Computed properties of SrCaHf2O6 (Cmmm)

This crystal was modelled from BaCaZr2O6 (Imm2) by relaxing it anew from a structure of space group Cmmm, then replacing Ba by Sr, then replacing Zr by Hf.

Our DFT code relaxed the cell in r2SCAN, with our DFT code's soft PAW datasets, plane waves to 500 eV, Gaussian smearing of 0.02 eV. That geometry also served for the hybrid HSE06 (our DFT code). A copy was also relaxed with PBE (VASP).

Computing times, on virtual CPUs of a shared Intel Xeon (Granite Rapids) server
Method | k-points | One run
r2SCAN (our DFT code) | 5×5×6 | 40 s on 1 CPU
r2SCAN (VASP) | 5×5×6 | not given
PBE (VASP) | 5×5×6 | not given
r2SCAN+D3(BJ)-ATM (our DFT code) | 5×5×6 | 32 s on 1 CPU
HSE06 (our DFT code) | 3×3×4 | 1.9 min on 2 CPUs
One run is the wall time to compute the 10-atom cell from scratch, at fixed geometry with those k-points, plus any analysis of its bands, orbitals and charges, which differs between methods.

A machine-learned potential finds that this structure, once disturbed, distorts and gains at least 34 meV per atom.

data_SrCaHf2O6
_symmetry_space_group_name_H-M 'Cmmm'
_symmetry_Int_Tables_number 65
_cell_length_a 8.009
_cell_length_b 8.073
_cell_length_c 4.13
_cell_angle_alpha 90
_cell_angle_beta 90
_cell_angle_gamma 90
loop_
_atom_site_label
_atom_site_fract_x
_atom_site_fract_y
_atom_site_fract_z
O1 0.25 0.25 0.5
O2 0 0.3114 0
O3 0.1844 0 0
Ca1 0 0 0.5
Hf1 0.25 0.25 0
Sr1 0 0.5 0.5

Sr has 8 O at 2.57 to 2.84 Å; Ca has 8 O at 2.54 to 2.84 Å; Hf has 6 O at 2.06 to 2.09 Å.

At 0 K, PBE finds it unstable, with imaginary vibration at the zone centre (down to 92i cm⁻¹).

Property | r2SCAN | HSE06 | PBE
Band gap (eV) | 4.27 | 5.30 | 3.67
Formation energy (eV/atom) | −3.604 | n/a | −3.368
Volume per atom (Å³) | 13.35 | n/a | 13.57
Bulk modulus (GPa) | n/a | n/a | 155
Harmonic-mean electron mass (m_e) | 0.530 | n/a | 0.527
Harmonic-mean hole mass (m_e) | n/a | n/a | 1.26

In r2SCAN the valence edge is mainly O p; the conduction edge is mainly Hf d.